Relaxed structures: ScCuCr2S4

Hydrostatic pressure was applied to ScCuCr2S4. The atoms and the lattice relaxed at each pressure.

ScCuCr2S4 (P4/mmm), spin-polarized, unstable to distortion according to a learned potential, relaxed in PBE (GPAW):
{"group": "P4/mmm", "cell": {"a": 4.449, "c": 6.712}, "sites": [["Cr", "2g", 0, 0, 0.1416], ["Cu", "1d", 0.5, 0.5, 0.5], ["S", "4i", 0, 0.5, 0.2482], ["Sc", "1c", 0.5, 0.5, 0]]}

ScCuCr2S4 (P4/mmm), at 2.5 GPa, spin-polarized, relaxed in r2SCAN (VASP):
{"group": "P4/mmm", "cell": {"a": 4.433, "c": 6.57}, "sites": [["Cr", "2g", 0, 0, 0.1381], ["Cu", "1d", 0.5, 0.5, 0.5], ["S", "4i", 0, 0.5, 0.2488], ["Sc", "1c", 0.5, 0.5, 0]]}

ScCuCr2S4 (P4/mmm), at 2.5 GPa, spin-polarized, relaxed in PBE (GPAW):
{"group": "P4/mmm", "cell": {"a": 4.413, "c": 6.612}, "sites": [["Cr", "2g", 0, 0, 0.1431], ["Cu", "1d", 0.5, 0.5, 0.5], ["S", "4i", 0, 0.5, 0.2512], ["Sc", "1c", 0.5, 0.5, 0]]}

ScCuCr2S4 (P4/mmm), at 5 GPa, spin-polarized, relaxed in r2SCAN (VASP):
{"group": "P4/mmm", "cell": {"a": 4.4, "c": 6.49}, "sites": [["Cr", "2g", 0, 0, 0.1378], ["Cu", "1d", 0.5, 0.5, 0.5], ["S", "4i", 0, 0.5, 0.251], ["Sc", "1c", 0.5, 0.5, 0]]}

ScCuCr2S4 (P4/mmm), at 5 GPa, spin-polarized, relaxed in PBE (GPAW):
{"group": "P4/mmm", "cell": {"a": 4.382, "c": 6.53}, "sites": [["Cr", "2g", 0, 0, 0.1443], ["Cu", "1d", 0.5, 0.5, 0.5], ["S", "4i", 0, 0.5, 0.2535], ["Sc", "1c", 0.5, 0.5, 0]]}
